Crystal record: LaBiFe2O6 (R3)

LaBiFe2O6 was built from ScBiFe2O6 (R3; itself made from BiFeO3 by substitution) by replacing Sc by La.

The geometry is from PBEsol (VASP, 520 eV cutoff) under symmetry constraints. Values from the machine-learned potential MACE-MPA-0 follow a separate relaxation.

Computing times, on virtual CPUs of a shared server
Method | k-points | One run
PBEsol (VASP) | 7×7×7 | 3.2 min on 6 CPUs
r2SCAN+rVV10 (VASP) | 7×7×7 | 9.7 min on 6 CPUs
MACE-MPA-0 | n/a | under 1 s on 1 CPU
One run is the wall time to compute the 10-atom cell from scratch, at fixed geometry with those k-points, plus any analysis of its bands, orbitals and charges, which differs between methods.

The density of states is a broadened average over interpolated bands, and can be 20% or more from the value at the Fermi level itself. PBEsol often misses the gap of magnetic compounds like this one. Bulk LaBiFe2O6 was computed with parallel spins. At its relaxed geometry under PBEsol, one antiparallel start ends about 250 meV per magnetic atom higher, and no other order was tried.

Trigonal, R3 (No. 146, hexagonal axes), with a = 5.473 Å, c = 13.080 Å
O 9b (0.3415, 0.2341, 0.1298), 9b (0.1188, 0.3526, 0.2939)
La 3a (0, 0, 0.9679)
Fe 3a (0, 0, 0.2158), 3a (0, 0, 0.7160)
Bi 3a (0, 0, 0.4830)

Property | Method and value
Formation energy (eV/atom) | PBEsol gives −1.895
Spin moment per atom (μB) | PBEsol gives 0.60
Volume per atom (Å³) | PBEsol gives 11.31, MACE-MPA-0 gives 12.80
Bulk modulus (GPa) | MACE-MPA-0 gives 117
Density of states at E_F (states/eV per atom) | PBEsol gives 0.49

It has no band gap in PBEsol, and the states at the Fermi level are mainly Fe d.

A sample of this composition has been made, with a cell that fits Pnma (Triyono et al., 2020).

At 0 K, MACE-MPA-0 finds no imaginary vibration in a supercell of 80 atoms.